Relaxed structures: La2AgAl7

In La2AgAl7, every La atom was replaced by Ca or Y. Each began in the structure of La2AgAl7, and the atoms and the lattice relaxed within its symmetry.

La2AgAl7 (P-4m2), relaxed in PBEsol (our DFT code):
{"group": "P-4m2", "cell": {"a": 4.304, "c": 11.126}, "sites": [["Ag", "1a", 0, 0, 0], ["Al", "1b", 0.5, 0.5, 0], ["Al", "1c", 0.5, 0.5, 0.5], ["Al", "1d", 0, 0, 0.5], ["Al", "2g", 0, 0.5, 0.6389], ["Al", "2g", 0, 0.5, 0.8666], ["La", "2g", 0, 0.5, 0.2531]]}

La2AgAl7 (P-4m2), relaxed in rev-vdW-DF2 (VASP):
{"group": "P-4m2", "cell": {"a": 4.345, "c": 11.128}, "sites": [["Ag", "1a", 0, 0, 0], ["Al", "1b", 0.5, 0.5, 0], ["Al", "1c", 0.5, 0.5, 0.5], ["Al", "1d", 0, 0, 0.5], ["Al", "2g", 0, 0.5, 0.6381], ["Al", "2g", 0, 0.5, 0.8667], ["La", "2g", 0, 0.5, 0.2525]]}

La2AgAl7 (P-4m2), relaxed in OFR2 (VASP):
{"group": "P-4m2", "cell": {"a": 4.319, "c": 11.093}, "sites": [["Ag", "1a", 0, 0, 0], ["Al", "1b", 0.5, 0.5, 0], ["Al", "1c", 0.5, 0.5, 0.5], ["Al", "1d", 0, 0, 0.5], ["Al", "2g", 0, 0.5, 0.6381], ["Al", "2g", 0, 0.5, 0.8666], ["La", "2g", 0, 0.5, 0.2532]]}

Ca2AgAl7 (P-4m2), relaxed in rev-vdW-DF2 (VASP):
{"group": "P-4m2", "cell": {"a": 4.256, "c": 11.415}, "sites": [["Ag", "1a", 0, 0, 0], ["Al", "1b", 0.5, 0.5, 0], ["Al", "1c", 0.5, 0.5, 0.5], ["Al", "1d", 0, 0, 0.5], ["Al", "2g", 0, 0.5, 0.6404], ["Al", "2g", 0, 0.5, 0.8636], ["Ca", "2g", 0, 0.5, 0.2478]]}

Ca2AgAl7 (P-4m2), relaxed in OFR2 (VASP):
{"group": "P-4m2", "cell": {"a": 4.239, "c": 11.367}, "sites": [["Ag", "1a", 0, 0, 0], ["Al", "1b", 0.5, 0.5, 0], ["Al", "1c", 0.5, 0.5, 0.5], ["Al", "1d", 0, 0, 0.5], ["Al", "2g", 0, 0.5, 0.64], ["Al", "2g", 0, 0.5, 0.8639], ["Ca", "2g", 0, 0.5, 0.2472]]}

Y2AgAl7 (P-4m2), relaxed in PBEsol (our DFT code):
{"group": "P-4m2", "cell": {"a": 4.142, "c": 11.268}, "sites": [["Ag", "1a", 0, 0, 0], ["Al", "1b", 0.5, 0.5, 0], ["Al", "1c", 0.5, 0.5, 0.5], ["Al", "1d", 0, 0, 0.5], ["Al", "2g", 0, 0.5, 0.6428], ["Al", "2g", 0, 0.5, 0.8614], ["Y", "2g", 0, 0.5, 0.2525]]}

Y2AgAl7 (P-4m2), relaxed in rev-vdW-DF2 (VASP):
{"group": "P-4m2", "cell": {"a": 4.173, "c": 11.272}, "sites": [["Ag", "1a", 0, 0, 0], ["Al", "1b", 0.5, 0.5, 0], ["Al", "1c", 0.5, 0.5, 0.5], ["Al", "1d", 0, 0, 0.5], ["Al", "2g", 0, 0.5, 0.6421], ["Al", "2g", 0, 0.5, 0.8613], ["Y", "2g", 0, 0.5, 0.2522]]}

Y2AgAl7 (P-4m2), relaxed in OFR2 (VASP):
{"group": "P-4m2", "cell": {"a": 4.156, "c": 11.2}, "sites": [["Ag", "1a", 0, 0, 0], ["Al", "1b", 0.5, 0.5, 0], ["Al", "1c", 0.5, 0.5, 0.5], ["Al", "1d", 0, 0, 0.5], ["Al", "2g", 0, 0.5, 0.6419], ["Al", "2g", 0, 0.5, 0.8616], ["Y", "2g", 0, 0.5, 0.2527]]}

Ca2AgAl7 (P-4m2), held on the lattice of La2AgAl7, relaxed in r2SCAN (our DFT code):
{"group": "P-4m2", "cell": {"a": 4.356, "c": 11.128}, "sites": [["Ag", "1a", 0, 0, 0], ["Al", "1b", 0.5, 0.5, 0], ["Al", "1c", 0.5, 0.5, 0.5], ["Al", "1d", 0, 0, 0.5], ["Al", "2g", 0, 0.5, 0.6383], ["Al", "2g", 0, 0.5, 0.8659], ["Ca", "2g", 0, 0.5, 0.248]]}

Ca2AgAl7 (P-4m2), held on the lattice of La2AgAl7, relaxed in PBEsol (our DFT code):
{"group": "P-4m2", "cell": {"a": 4.304, "c": 11.127}, "sites": [["Ag", "1a", 0, 0, 0], ["Al", "1b", 0.5, 0.5, 0], ["Al", "1c", 0.5, 0.5, 0.5], ["Al", "1d", 0, 0, 0.5], ["Al", "2g", 0, 0.5, 0.6394], ["Al", "2g", 0, 0.5, 0.8654], ["Ca", "2g", 0, 0.5, 0.2486]]}

Ca2AgAl7 (P-4m2), held on the lattice of La2AgAl7, relaxed in rev-vdW-DF2 (VASP):
{"group": "P-4m2", "cell": {"a": 4.345, "c": 11.128}, "sites": [["Ag", "1a", 0, 0, 0], ["Al", "1b", 0.5, 0.5, 0], ["Al", "1c", 0.5, 0.5, 0.5], ["Al", "1d", 0, 0, 0.5], ["Al", "2g", 0, 0.5, 0.6387], ["Al", "2g", 0, 0.5, 0.8652], ["Ca", "2g", 0, 0.5, 0.2485]]}

Ca2AgAl7 (P-4m2), held on the lattice of La2AgAl7, relaxed in OFR2 (VASP):
{"group": "P-4m2", "cell": {"a": 4.32, "c": 11.094}, "sites": [["Ag", "1a", 0, 0, 0], ["Al", "1b", 0.5, 0.5, 0], ["Al", "1c", 0.5, 0.5, 0.5], ["Al", "1d", 0, 0, 0.5], ["Al", "2g", 0, 0.5, 0.6386], ["Al", "2g", 0, 0.5, 0.8654], ["Ca", "2g", 0, 0.5, 0.2476]]}
